AuCuIn2O2Se2 (P-4m2)

This crystal was derived from AgCuBi2O2Se2 (P-4m2) by replacing Ag by Au, then replacing Bi by In.

We optimised the atoms and lattice with plane-wave r2SCAN in VASP, keeping the symmetry. We then ran the hybrid HSE06 (VASP) on the result. For comparison we relaxed it with PBEsol (VASP) and the machine-learned potential MACE-MPA-0.

Computing times, on virtual CPUs of a shared Intel Xeon server
Method | k-points | One run
r2SCAN (VASP) | 9×9×4 | not given
r2SCAN (GPAW) | 9×9×4 | 3.1 min on 8 CPUs
PBEsol (VASP) | 9×9×4 | not given
revTPSS (VASP) | 9×9×4 | not given
TM (VASP) | 9×9×4 | not given
HSE06 (VASP) | 8×8×4 | not given
sX-LDA (VASP) | 5×5×2 | not given
MACE-MPA-0 | n/a | under 1 s on 1 CPU
One run is the wall time to compute the 8-atom cell from scratch, at fixed geometry with those k-points, plus any analysis of its bands, orbitals and charges, which differs between methods. HSE06 (VASP) takes its exact exchange from every second k-point along each axis.

A machine-learned potential finds that this structure, once disturbed, distorts and gains at least 155 meV per atom. HSE06 tends to make a metal's bands too wide and its moments too large, so a GGA is often nearer to measurement. The density of states is a broadened average over interpolated bands, and can be 20% or more from the value at the Fermi level itself.

Property | Method and value
Formation energy (eV/atom) | r2SCAN gives −0.688, PBEsol gives −0.590, MACE-MPA-0 gives −0.621
Volume per atom (Å³) | r2SCAN gives 17.05, PBEsol gives 16.77, MACE-MPA-0 gives 17.65
Density of states at E_F (states/eV per atom) | r2SCAN gives 0.19, HSE06 gives 0.10, PBEsol gives 0.29

It has no band gap in r2SCAN. It has none in HSE06 either.

At 0 K, MACE-MPA-0 finds it unstable, with imaginary vibration at the zone centre (down to 72i cm⁻¹).

The crystal is tetragonal (P-4m2). Its primitive cell in POSCAR format:
AuCuIn2O2Se2
1.0
3.8397 0 0
0 3.8397 0
0 0 9.2517
O Cu Se Au In
2 1 2 1 2
Direct
0.5 0.5 0.5
0 0 0.5
0.5 0.5 0
0 0.5 0.7991
0.5 0 0.2009
0 0 0
0 0.5 0.3878
0.5 0 0.6122